Relaxed structures: Rh5Ga2Ge

One point defect at a time was put into Rh5Ga2Ge: Ga vacancy; Ge-on-Ga antisite; Ga-on-Rh antisite (next to 4 Ga, 1 Ge and 8 Rh). The perfect cell has 32 atoms. Its lattice was held, and the atoms relaxed.

Rh5Ga2Ge (Pbam), relaxed in r2SCAN:
{"group": "Pbam", "cell": {"a": 5.309, "b": 10.16, "c": 4.087}, "sites": [["Ga", "4h", 0.1308, 0.8583, 0.5], ["Ge", "2c", 0, 0.5, 0], ["Rh", "2a", 0, 0, 0], ["Rh", "4g", 0.1392, 0.2728, 0], ["Rh", "4h", 0.1649, 0.6079, 0.5]]}

Rh5Ga2Ge (Pbam), relaxed in PBEsol:
{"group": "Pbam", "cell": {"a": 5.281, "b": 10.106, "c": 4.078}, "sites": [["Ga", "4h", 0.1339, 0.859, 0.5], ["Ge", "2c", 0, 0.5, 0], ["Rh", "2a", 0, 0, 0], ["Rh", "4g", 0.1382, 0.2715, 0], ["Rh", "4h", 0.1654, 0.6081, 0.5]]}

A neutral Ga vacancy in Rh5Ga2Ge (Pbam), 32-atom cell, relaxed in r2SCAN:
31
Lattice="-5.3087 0 -4.0873 5.3087 0 -4.0873 0 -10.1598 0" pbc="T T T"
Rh 1.805 -9.016 -6.131
Ga -0.672 -8.79 -6.131
Ga 1.939 -6.487 -6.131
Rh -0.853 -6.194 -6.131
Rh 0.815 -3.893 -6.131
Ga -1.954 -3.591 -6.131
Rh -1.712 -1.081 -6.131
Rh -1.906 -7.866 -4.096
Rh 3.403 -7.866 -4.078
Rh -4.568 -7.398 -4.096
Rh 0.741 -7.398 -4.078
Rh -2.656 -5.083 -4.09
Ge -0.003 -5.069 -4.089
Rh 2.653 -5.083 -4.085
Ge 5.306 -5.069 -4.085
Rh -0.741 -2.742 -4.072
Rh 4.568 -2.742 -4.102
Rh -3.422 -2.335 -4.064
Rh 1.887 -2.335 -4.11
Rh -5.302 -0.018 -4.083
Ge -2.706 -0.039 -4.058
Rh 0.007 -0.018 -4.091
Ge 2.603 -0.039 -4.117
Rh 1.813 -9.069 -2.044
Ga -0.68 -8.762 -2.044
Ga 1.972 -6.519 -2.044
Rh -0.882 -6.19 -2.044
Rh 0.874 -3.972 -2.044
Ga -2.016 -3.614 -2.044
Ga 0.735 -1.422 -2.044
Rh -1.759 -1.104 -2.044

A neutral Ga vacancy in Rh5Ga2Ge (Pbam), 32-atom cell, relaxed in PBEsol:
31
Lattice="-5.2809 0 -4.0776 5.2809 0 -4.0776 0 -10.106 0" pbc="T T T"
Ge -0.001 -5.041 -8.152
Rh 1.793 -8.974 -6.116
Ga -0.681 -8.741 -6.116
Ga 1.914 -6.452 -6.116
Rh -0.855 -6.156 -6.116
Rh 0.809 -3.853 -6.116
Ga -1.937 -3.585 -6.116
Rh -1.686 -1.085 -6.116
Rh -1.9 -7.811 -4.085
Rh 3.381 -7.811 -4.071
Rh -4.549 -7.373 -4.085
Rh 0.732 -7.373 -4.07
Rh -2.647 -5.056 -4.079
Rh 2.634 -5.056 -4.077
Ge -0.001 -5.041 -4.081
Rh -0.736 -2.716 -4.064
Rh 4.545 -2.716 -4.091
Rh 1.877 -2.329 -4.108
Rh -5.27 -0.023 -4.069
Ge -2.681 -0.038 -4.051
Rh 0.011 -0.023 -4.086
Ge 2.6 -0.038 -4.105
Rh -3.404 -2.329 -4.047
Rh 1.807 -9.021 -2.039
Ga -0.687 -8.721 -2.039
Ga 1.943 -6.478 -2.039
Rh -0.88 -6.157 -2.039
Rh 0.866 -3.945 -2.039
Ga -1.988 -3.609 -2.039
Ga 0.75 -1.405 -2.039
Rh -1.745 -1.103 -2.039

A neutral Ge-on-Ga antisite in Rh5Ga2Ge (Pbam), 32-atom cell, relaxed in r2SCAN:
32
Lattice="-5.3087 0 -4.0873 5.3087 0 -4.0873 0 -10.1598 0" pbc="T T T"
Rh 0.008 -0.01 -8.143
Rh 1.788 -9.091 -6.131
Ga -0.678 -8.672 -6.131
Ga 1.971 -6.54 -6.131
Rh -0.883 -6.15 -6.131
Rh 0.86 -3.966 -6.131
Ga -1.975 -3.659 -6.131
Ge 0.65 -1.466 -6.131
Rh -1.775 -1.122 -6.131
Ge -2.619 -10.15 -4.096
Ge 2.69 -10.15 -4.079
Rh -1.912 -7.847 -4.09
Rh 3.397 -7.847 -4.085
Rh -4.566 -7.388 -4.082
Rh 0.743 -7.388 -4.092
Rh -2.669 -5.078 -4.081
Ge 0.004 -5.081 -4.082
Rh 2.64 -5.078 -4.094
Rh -0.759 -2.784 -4.079
Rh 4.549 -2.784 -4.096
Rh 1.896 -2.279 -4.125
Rh 0.008 -0.01 -4.119
Rh -3.413 -2.279 -4.049
Rh 1.769 -9.083 -2.044
Ga -0.692 -8.719 -2.044
Ga 1.958 -6.529 -2.044
Rh -0.871 -6.175 -2.044
Rh 0.875 -3.972 -2.044
Ga -1.961 -3.653 -2.044
Ga 0.707 -1.436 -2.044
Rh -1.746 -1.086 -2.044
Ge 0.004 -5.081 -0.005

A neutral Ge-on-Ga antisite in Rh5Ga2Ge (Pbam), 32-atom cell, relaxed in PBEsol:
32
Lattice="-5.2809 0 -4.0776 5.2809 0 -4.0776 0 -10.106 0" pbc="T T T"
Rh 0.01 -0.011 -8.129
Rh 1.77 -9.041 -6.116
Ga -0.697 -8.641 -6.116
Ga 1.942 -6.495 -6.116
Rh -0.879 -6.124 -6.116
Rh 0.858 -3.943 -6.116
Ga -1.947 -3.643 -6.116
Ge 0.675 -1.444 -6.116
Rh -1.755 -1.112 -6.116
Ge -2.609 -10.097 -4.086
Ge 2.672 -10.097 -4.069
Rh -1.908 -7.794 -4.078
Rh 3.373 -7.794 -4.078
Rh -4.548 -7.362 -4.074
Rh 0.733 -7.362 -4.082
Rh -2.653 -5.051 -4.072
Ge 0.003 -5.054 -4.073
Rh 2.628 -5.051 -4.083
Rh -0.748 -2.755 -4.069
Rh 4.533 -2.755 -4.086
Rh 1.893 -2.283 -4.11
Rh 0.01 -0.011 -4.103
Rh -3.388 -2.283 -4.046
Rh 1.761 -9.031 -2.039
Ga -0.702 -8.679 -2.039
Ga 1.932 -6.486 -2.039
Rh -0.87 -6.144 -2.039
Rh 0.874 -3.952 -2.039
Ga -1.936 -3.639 -2.039
Ga 0.714 -1.425 -2.039
Rh -1.743 -1.083 -2.039
Ge 0.003 -5.054 -0.004

A neutral Ga-on-Rh antisite (next to 4 Ga, 1 Ge and 8 Rh) in Rh5Ga2Ge (Pbam), 32-atom cell, relaxed in r2SCAN:
32
Lattice="-5.3087 0 -4.0873 5.3087 0 -4.0873 0 -10.1598 0" pbc="T T T"
Rh -0.734 -6.245 -6.23
Rh 1.687 -9.01 -6.137
Ga 2.062 -6.471 -6.087
Rh 0.924 -4.005 -6.096
Ga -1.919 -3.607 -6.131
Ga 0.671 -1.465 -6.133
Rh -1.807 -1.051 -6.125
Ga -0.837 -8.786 -6.036
Ge -2.677 -10.152 -4.087
Rh 0.015 -10.149 -4.087
Rh 3.406 -7.902 -4.087
Ga -4.679 -7.691 -4.087
Rh -2.074 -7.744 -4.087
Rh 0.727 -7.365 -4.087
Ge -0.024 -5.086 -4.087
Rh 2.745 -5.071 -4.087
Ge -5.209 -4.997 -4.087
Rh -2.592 -5.005 -4.087
Rh 4.567 -2.754 -4.087
Rh -0.716 -2.743 -4.087
Rh -3.4 -2.301 -4.087
Rh 1.929 -2.309 -4.087
Ge 2.602 -0.002 -4.087
Rh 5.284 -0.007 -4.087
Ga -0.837 -8.786 -2.138
Ga 2.062 -6.471 -2.088
Rh 0.924 -4.005 -2.079
Rh 1.687 -9.01 -2.037
Ga -1.919 -3.607 -2.044
Ga 0.671 -1.465 -2.042
Rh -1.807 -1.051 -2.049
Rh -0.734 -6.245 -1.945

A neutral Ga-on-Rh antisite (next to 4 Ga, 1 Ge and 8 Rh) in Rh5Ga2Ge (Pbam), 32-atom cell, relaxed in PBEsol:
32
Lattice="-5.2809 0 -4.0776 5.2809 0 -4.0776 0 -10.106 0" pbc="T T T"
Rh -0.751 -6.197 -6.202
Rh 1.681 -8.973 -6.115
Ga 2.023 -6.435 -6.074
Rh 0.922 -3.978 -6.085
Ga -1.888 -3.603 -6.118
Ga 0.688 -1.445 -6.118
Rh -1.792 -1.058 -6.109
Ga -0.841 -8.735 -6.021
Ge -2.658 -10.098 -4.078
Rh 0.014 -10.1 -4.078
Rh 3.384 -7.84 -4.078
Ga -4.656 -7.654 -4.078
Rh -2.073 -7.688 -4.078
Rh 0.709 -7.346 -4.078
Ge -0.014 -5.056 -4.078
Ge -5.183 -4.978 -4.078
Rh -2.582 -4.973 -4.078
Rh 2.723 -5.044 -4.078
Rh -0.707 -2.717 -4.078
Rh 4.552 -2.729 -4.078
Rh -3.374 -2.301 -4.078
Rh 1.926 -2.31 -4.078
Ge 2.602 -0.004 -4.078
Rh 5.253 -0.01 -4.078
Ga -0.841 -8.735 -2.134
Ga 2.023 -6.435 -2.082
Rh 0.922 -3.978 -2.07
Rh 1.681 -8.973 -2.04
Rh -0.751 -6.197 -1.953
Ga -1.888 -3.603 -2.038
Ga 0.688 -1.445 -2.037
Rh -1.792 -1.058 -2.046
